Relaxed structures: Ga2SeTe2

Biaxial strain was applied to Ga2SeTe2 in the (010) plane. Positive strain is tensile. Indices refer to the conventional cell of the ordered crystal (Cc). The atoms and the rest of the lattice relaxed, so that the only stress is the imposed one.

Ga2SeTe2 (Cc), -0.5% biaxial strain in the (010) plane, relaxed in r2SCAN:
{"group": "Cc", "cell": {"a": 12.391, "b": 7.123, "c": 7.931, "beta": 120.69}, "sites": [["Ga", "4a", 0.1551, 0.3943, 0.4977], ["Ga", "4a", 0.5, 0.4431, 0.5013], ["Se", "4a", 0.197, 0.0899, 0.6317], ["Te", "4a", 0.0153, 0.4146, 0.1101], ["Te", "4a", 0.3564, 0.3917, 0.1154]]}

Ga2SeTe2 (Cc), -0.5% biaxial strain in the (010) plane, relaxed in PBEsol:
{"group": "Cc", "cell": {"a": 12.148, "b": 7.025, "c": 7.848, "beta": 120.87}, "sites": [["Ga", "4a", 0.3451, 0.103, 0.0011], ["Ga", "4a", 0.4994, 0.4435, 0.4997], ["Se", "4a", 0.296, 0.4112, 0.863], ["Te", "4a", 0.1443, 0.1207, 0.3883], ["Te", "4a", 0.4913, 0.0832, 0.3918]]}

Ga2SeTe2 (Cc), -1% biaxial strain in the (010) plane, relaxed in r2SCAN:
{"group": "Cc", "cell": {"a": 12.329, "b": 7.143, "c": 7.892, "beta": 120.69}, "sites": [["Ga", "4a", 0.3452, 0.1057, 0.002], ["Ga", "4a", 0.4994, 0.4429, 0.4987], ["Se", "4a", 0.3019, 0.4091, 0.8671], ["Te", "4a", 0.1438, 0.1089, 0.3856], ["Te", "4a", 0.4858, 0.0862, 0.3906]]}

Ga2SeTe2 (Cc), -1% biaxial strain in the (010) plane, relaxed in PBEsol:
{"group": "Cc", "cell": {"a": 12.087, "b": 7.043, "c": 7.808, "beta": 120.87}, "sites": [["Ga", "4a", 0.3453, 0.1029, 0.0007], ["Ga", "4a", 0.4989, 0.4435, 0.4998], ["Se", "4a", 0.295, 0.4102, 0.8616], ["Te", "4a", 0.1446, 0.1214, 0.3894], ["Te", "4a", 0.4924, 0.0841, 0.3925]]}

Ga2SeTe2 (Cc), -1.5% biaxial strain in the (010) plane, relaxed in r2SCAN:
{"group": "Cc", "cell": {"a": 12.267, "b": 7.163, "c": 7.852, "beta": 120.69}, "sites": [["Ga", "4a", 0.3454, 0.1057, 0.0015], ["Ga", "4a", 0.4989, 0.4427, 0.4986], ["Se", "4a", 0.3009, 0.4082, 0.8658], ["Te", "4a", 0.1441, 0.1095, 0.3866], ["Te", "4a", 0.4869, 0.0871, 0.3913]]}

Ga2SeTe2 (Cc), -1.5% biaxial strain in the (010) plane, relaxed in PBEsol:
{"group": "Cc", "cell": {"a": 12.026, "b": 7.063, "c": 7.769, "beta": 120.87}, "sites": [["Ga", "4a", 0.3455, 0.1027, 0.0002], ["Ga", "4a", 0.4983, 0.4434, 0.4998], ["Se", "4a", 0.2939, 0.4091, 0.8602], ["Te", "4a", 0.1449, 0.1221, 0.3905], ["Te", "4a", 0.4935, 0.0851, 0.3932]]}

Ga2SeTe2 (Cc), -1.5% biaxial strain in the (010) plane, other dimensions held, relaxed in r2SCAN:
{"group": "Cc", "cell": {"a": 12.267, "b": 7.105, "c": 7.852, "beta": 120.69}, "sites": [["Ga", "4a", 0.345, 0.1058, 0.0013], ["Ga", "4a", 0.4994, 0.4424, 0.499], ["Se", "4a", 0.3006, 0.4106, 0.8663], ["Te", "4a", 0.1442, 0.1112, 0.3868], ["Te", "4a", 0.4871, 0.0851, 0.3906]]}

Ga2SeTe2 (Cc), -1.5% biaxial strain in the (010) plane, other dimensions held, relaxed in PBEsol:
{"group": "Cc", "cell": {"a": 12.026, "b": 7.006, "c": 7.769, "beta": 120.87}, "sites": [["Ga", "4a", 0.3451, 0.1028, 0.9999], ["Ga", "4a", 0.4988, 0.4432, 0.5003], ["Se", "4a", 0.2936, 0.4115, 0.8606], ["Te", "4a", 0.145, 0.1238, 0.3907], ["Te", "4a", 0.4937, 0.0834, 0.3924]]}
